Crystal record: MgZn3CdO5 (Cm)

MgZn3CdO5 was modelled from MgZn4O5 (Cm; itself made from ZnO by substitution) by replacing 25% of the Zn by Cd in an ordered pattern.

We optimised the atoms and lattice with plane-wave PBEsol, keeping the symmetry. For comparison we relaxed it with the machine-learned potential SevenNet-l3i5.

Computing times, on virtual CPUs of a shared Intel Xeon (Granite Rapids) server
Method | k-points | One run
PBEsol | 9×9×4 | 3.7 min on 1 CPU
SevenNet-l3i5 | n/a | under 1 s on 1 CPU
One run is the wall time to compute the 10-atom cell from scratch, at fixed geometry with those k-points, plus any analysis of its bands, orbitals and charges, which differs between methods.

data_MgZn3CdO5
_symmetry_space_group_name_H-M 'Cm'
_symmetry_Int_Tables_number 8
_cell_length_a 10.921
_cell_length_b 3.282
_cell_length_c 8.073
_cell_angle_alpha 90
_cell_angle_beta 119.98
_cell_angle_gamma 90
loop_
_atom_site_label
_atom_site_fract_x
_atom_site_fract_y
_atom_site_fract_z
O1 0.3795 0 0.8173
O2 0.7961 0 0.4417
O3 0.219 0 0.0558
O4 0.5946 0 0.6534
O5 0.009 0 0.2771
Mg1 0.6052 0 0.4146
Cd1 0.0013 0 0.0029
Zn1 0.3945 0 0.5853
Zn2 0.8086 0 0.206
Zn3 0.1922 0 0.7957

Its PBEsol energy of mixing from MgZn4O5 and MgCd4O5 in the Cm structure is +7 meV/atom.

Property | PBEsol | SevenNet-l3i5
Band gap (eV) | 0.66 | n/a
Formation energy (eV/atom) | −1.598 | −1.573
Volume per atom (Å³) | 12.53 | 13.17
Harmonic-mean electron mass (m_e) | 0.148 | n/a
Harmonic-mean hole mass (m_e) | 0.43 | n/a

In PBEsol the gap is direct; the valence edge is mainly O p; the conduction edge is mainly Zn s and O s. r2SCAN+D4 in a DFT program has no result, as its dispersion term jumps near this geometry.